Computed properties of MgZnPb2Sb4 (I-4)

This crystal was derived from MgZnGe2Sb4 (I-4; itself made from ZnSnP2 by substitution) by replacing Ge by Pb.

How was it computed?
The geometry is from PBEsol (VASP, 500 eV cutoff) under symmetry constraints. Values from the machine-learned potential MACE-MPA-0 follow a separate relaxation.

Computing times, on virtual CPUs of a shared server
Method | k-points | One run
PBEsol (VASP) | 8×8×8 | 3.3 min on 8 CPUs
MACE-MPA-0 | n/a | under 1 s on 1 CPU
One run is the wall time to compute the 8-atom cell from scratch, at fixed geometry with those k-points, plus any analysis of its bands, orbitals and charges, which differs between methods.

The density of states is a broadened average over interpolated bands, and can be 20% or more from the value at the Fermi level itself. The orbitals' densities at the program's own Fermi level add up to more than the PBEsol density of states. Two such values in three are over 10% too low, and some by half.

Where are the atoms?
{"space_group": "I-4 (No. 82)", "abc_angstrom": [6.453, 6.453, 13.118], "angles": [90, 90, 90], "sites": [["Mg", "2a", 0, 0, 0], ["Zn", "2d", 0.5, 0, 0.25], ["Pb", "2c", 0, 0.5, 0.25], ["Pb", "2b", 0, 0, 0.5], ["Sb", "8g", 0.2622, 0.2235, 0.1298]]}

What does the calculation predict?
Method | Formation energy (eV/atom) | Volume per atom (Å³) | Bulk modulus (GPa) | Density of states at E_F (states/eV per atom)
PBEsol | 0.063 | 34.14 | n/a | 0.10
MACE-MPA-0 | 0.034 | 34.86 | 41 | n/a

It has no band gap in PBEsol, and the states at the Fermi level are mainly Sb p.

What is known of its stability?
At 0 K, MACE-MPA-0 finds no imaginary vibration in a supercell of 64 atoms. In PBEsol it is unstable against its elements.